Computed properties of SrCa3Rh6Mg2 (R3m)

This crystal was modelled from Ca2Rh3Zn (R-3m) by replacing Zn by Mg, then replacing 25% of the Ca by Sr in an ordered pattern.

r2SCAN: meta-GGA DFT (our DFT code), gave the structure
PBEsol: plane-wave DFT (our DFT code), relaxed for itself
PET-OMat-S: machine-learned potential, relaxed for itself

Computing times, on virtual CPUs of a shared AMD EPYC server
Method | k-points | One run
r2SCAN (our DFT code) | 7×7×7 | 2.4 min on 1 CPU
PBEsol (our DFT code) | 7×7×7 | 89 s on 1 CPU
TPSS (VASP) | 7×7×7 | not given
PET-OMat-S | n/a | under 1 s on 1 CPU
PBEsol+DMFT (w2dynamics) | 8×8×8 | not given
One run is the wall time to compute the 12-atom cell from scratch, at fixed geometry with those k-points, plus any analysis of its bands, orbitals and charges, which differs between methods. DMFT's k-points and times are for primitive cells, which can have fewer atoms, and one run covers its bands and all the iterations of its loop.

The density of states is a broadened average over interpolated bands, and can be 20% or more from the value at the Fermi level itself. A review of the runs doubts the density of states, as the average over energy may be far from the value at the Fermi level itself, and can even change the other way.

The crystal is trigonal (R3m). Its primitive cell in POSCAR format:
SrCa3Rh6Mg2
1.0
-5.5654 0 0
-2.7827 4.8198 0
2.7827 1.6066 -8.4544
Sr Ca Mg Rh
1 3 2 6
Direct
0.6226 0.1887 0.434
0.6244 0.6878 0.9366
0.3735 0.3133 0.0602
0.3785 0.8107 0.5678
0.0001 0 0.0001
0.0006 0.4997 0.5009
0.0031 0.747 0.7531
0.9971 0.2529 0.247
0.5001 0.25 0.7531
0.4999 0.75 0.247
0.0031 0.25 0.7531
0.9971 0.75 0.247

Property | Method and value
Formation energy (eV/atom) | r2SCAN gives −0.382, PBEsol gives −0.323, PET-OMat-S gives −0.367
Volume per atom (Å³) | r2SCAN gives 18.90, PBEsol gives 18.51, PET-OMat-S gives 19.41
Bulk modulus (GPa) | PBEsol gives 97, PET-OMat-S gives 85
Density of states within 0.4 eV of E_F (states/eV per atom) | r2SCAN gives 0.82, PBEsol gives 0.93
Shear modulus (GPa) | PBEsol gives 32, PET-OMat-S gives 31
Debye temperature from elasticity (K) | PBEsol gives 282, PET-OMat-S gives 276

It has no band gap in r2SCAN, and the states at the Fermi level are mainly Rh d. Dynamical mean-field theory (PBEsol+DMFT in w2dynamics; U = 4.5 eV and J = 0.67 eV on Rh d) describes the paramagnet at 600 K. Such results depend on U and J. The paramagnet is a Fermi liquid. It has a mass enhancement of 1.2 and no large unscreened d moment.

At 0 K, r2SCAN finds no imaginary vibration at the zone centre. Its r2SCAN energy of mixing from Ca2Rh3Mg and Sr2Rh3Mg in the R-3m structure is +5 meV/atom.